Relaxed structures: TaNbC2

Hydrostatic pressure was applied to TaNbC2. The atoms and the lattice relaxed at each pressure.

TaNbC2 (P-6m2), at 5 GPa, relaxed in PBE (GPAW):
{"group": "P-6m2", "cell": {"a": 3.678, "c": 4.406}, "sites": [["C", "1c", "1/3", "2/3", 0], ["C", "1f", "2/3", "1/3", 0.5], ["Nb", "1e", "2/3", "1/3", 0], ["Ta", "1d", "1/3", "2/3", 0.5]]}

TaNbC2 (P-6m2), at 10 GPa, relaxed in PBE (GPAW):
{"group": "P-6m2", "cell": {"a": 3.654, "c": 4.385}, "sites": [["C", "1c", "1/3", "2/3", 0], ["C", "1f", "2/3", "1/3", 0.5], ["Nb", "1e", "2/3", "1/3", 0], ["Ta", "1d", "1/3", "2/3", 0.5]]}

TaNbC2 (P-6m2), at 20 GPa, relaxed in PBE (GPAW):
{"group": "P-6m2", "cell": {"a": 3.61, "c": 4.345}, "sites": [["C", "1c", "1/3", "2/3", 0], ["C", "1f", "2/3", "1/3", 0.5], ["Nb", "1e", "2/3", "1/3", 0], ["Ta", "1d", "1/3", "2/3", 0.5]]}
